Ti4C2GeSn (P-6m2)

The starting structure is a calculated one from the Open Quantum Materials Database.

Method
Our DFT code relaxed the cell in r2SCAN, with our DFT code's soft PAW datasets, plane waves to 500 eV, Gaussian smearing of 0.1 eV. That geometry also served for the hybrid HSE06 (our DFT code). A copy was also relaxed with PBEsol (our DFT code) and the machine-learned potential PET-OMat-S.

Computing times, on virtual CPUs of a shared AMD EPYC server
Method | k-points | One run
r2SCAN (our DFT code) | 13×13×3 | 42 s on 1 CPU
r2SCAN (VASP) | 13×13×3 | not given
PBEsol (our DFT code) | 13×13×3 | 27 s on 1 CPU
r2SCAN+rVV10 (our DFT code) | 13×13×3 | 27 s on 1 CPU
TM (VASP) | 13×13×3 | not given
HSE06 (our DFT code) | 12×12×3 | 43 s on 6 CPUs
PET-OMat-S | n/a | under 1 s on 1 CPU
One run is the wall time to compute the 8-atom cell from scratch, at fixed geometry with those k-points, plus any analysis of its bands, orbitals and charges, which differs between methods.

The formation energy's elemental references include diamond-cubic C. HSE06 tends to make a metal's bands too wide and its moments too large, so a GGA is often nearer to measurement. The density of states is a broadened average over interpolated bands, and can be 20% or more from the value at the Fermi level itself.

Properties
Property | r2SCAN | HSE06 | PBEsol | PET-OMat-S
Formation energy (eV/atom) | −0.878 | n/a | −0.867 | −0.793
Volume per atom (Å³) | 14.08 | n/a | 13.77 | 14.24
Bulk modulus (GPa) | n/a | n/a | 159 | 142
Density of states at E_F (states/eV per atom) | 0.40 | 0.32 | 0.42 | n/a
Shear modulus (GPa) | n/a | n/a | 112 | 97
Debye temperature from elasticity (K) | n/a | n/a | 586 | 550
Highest phonon at Γ (cm⁻¹) | n/a | n/a | 636 | 615

It has no band gap in r2SCAN, and the states at the Fermi level are mainly Ti d. It has none in HSE06 either.

Stability
At 0 K, PBEsol finds no imaginary vibration at the zone centre.

Structure
The crystal is hexagonal (P-6m2). Its primitive cell in extended XYZ format, in Å:
8
Lattice="3.1283 0 0 -1.5642 2.7092 0 0 0 13.2937" pbc="T T T"
C 1.564 0.903 3.453
C 1.564 0.903 9.841
Ti 0 0 4.598
Ti 0 0 8.696
Ti 0 1.806 2.334
Ti 0 1.806 10.96
Ge 0 1.806 6.647
Sn 0 0 0